Relaxed structures: HfTi3O8

In HfTi3O8, a fraction x of the Ti atoms was replaced by Sn. Every composition used one cell of 12 atoms with 3 of these sites, and the atoms and the lattice relaxed.

HfTi3O8 (P3m1), relaxed in PBE (ABINIT):
{"group": "P3m1", "cell": {"a": 6.035, "c": 9.876}, "sites": [["Hf", "1a", 0, 0, 0.5656], ["O", "1a", 0, 0, 0.7634], ["O", "1c", "2/3", "1/3", 0.2435], ["O", "3d", 0.3335, 0.1668, 0.0032], ["O", "3d", 0.3445, 0.1723, 0.4943], ["Ti", "1a", 0, 0, 0.9467], ["Ti", "1c", "2/3", "1/3", 0.0601], ["Ti", "1c", "2/3", "1/3", 0.4283]]}

HfTi3O8 (P3m1), relaxed in PBEsol (GPAW):
{"group": "P3m1", "cell": {"a": 6.011, "c": 9.841}, "sites": [["Hf", "1a", 0, 0, 0.5661], ["O", "1a", 0, 0, 0.7645], ["O", "1c", "2/3", "1/3", 0.2429], ["O", "3d", 0.3335, 0.1668, 0.0034], ["O", "3d", 0.3453, 0.1726, 0.4939], ["Ti", "1a", 0, 0, 0.9475], ["Ti", "1c", "2/3", "1/3", 0.0598], ["Ti", "1c", "2/3", "1/3", 0.4274]]}

HfTi2SnO8 (P3m1), relaxed in PBE (ABINIT):
{"group": "P3m1", "cell": {"a": 6.137, "c": 10.011}, "sites": [["Hf", "1a", 0, 0, 0.557], ["O", "1a", 0, 0, 0.7503], ["O", "1c", "2/3", "1/3", 0.249], ["O", "3d", 0.3447, 0.1723, 0.4916], ["O", "3d", 0.345, 0.1725, 0.0088], ["Sn", "1a", 0, 0, 0.9442], ["Ti", "1c", "2/3", "1/3", 0.0676], ["Ti", "1c", "2/3", "1/3", 0.4308]]}

HfTi2SnO8 (P3m1), relaxed in PBEsol (GPAW):
{"group": "P3m1", "cell": {"a": 6.107, "c": 9.965}, "sites": [["Hf", "1a", 0, 0, 0.5579], ["O", "1a", 0, 0, 0.7521], ["O", "1c", "2/3", "1/3", 0.2481], ["O", "3d", 0.3443, 0.1722, 0.0087], ["O", "3d", 0.3454, 0.1727, 0.4913], ["Sn", "1a", 0, 0, 0.9451], ["Ti", "1c", "2/3", "1/3", 0.0668], ["Ti", "1c", "2/3", "1/3", 0.43]]}

HfTiSn2O8 (P3m1), relaxed in PBEsol (GPAW):
{"group": "P3m1", "cell": {"a": 6.184, "c": 10.136}, "sites": [["Hf", "1b", "1/3", "2/3", 0.5658], ["O", "1a", 0, 0, 0.2374], ["O", "1b", "1/3", "2/3", 0.7574], ["O", "3d", 0.1609, 0.3218, 0.0056], ["O", "3d", 0.1665, 0.333, 0.4958], ["Sn", "1a", 0, 0, 0.4276], ["Sn", "1b", "1/3", "2/3", 0.9471], ["Ti", "1a", 0, 0, 0.0604]]}

HfSn3O8 (P3m1), unstable to distortion according to a learned potential, relaxed in PBE (ABINIT):
{"group": "P3m1", "cell": {"a": 6.312, "c": 10.315}, "sites": [["Hf", "1a", 0, 0, 0.563], ["O", "1a", 0, 0, 0.7508], ["O", "1c", "2/3", "1/3", 0.2494], ["O", "3d", 0.3327, 0.1663, 0.4999], ["O", "3d", 0.334, 0.167, 0.9997], ["Sn", "1a", 0, 0, 0.9388], ["Sn", "1c", "2/3", "1/3", 0.0626], ["Sn", "1c", "2/3", "1/3", 0.4367]]}

HfSn3O8 (P3m1), unstable to distortion according to a learned potential, relaxed in PBEsol (GPAW):
{"group": "P3m1", "cell": {"a": 6.268, "c": 10.253}, "sites": [["Hf", "1a", 0, 0, 0.5634], ["O", "1a", 0, 0, 0.7524], ["O", "1c", "2/3", "1/3", 0.2485], ["O", "3d", 0.3337, 0.1668, 0.0006], ["O", "3d", 0.3341, 0.167, 0.4989], ["Sn", "1a", 0, 0, 0.9398], ["Sn", "1c", "2/3", "1/3", 0.0621], ["Sn", "1c", "2/3", "1/3", 0.4351]]}
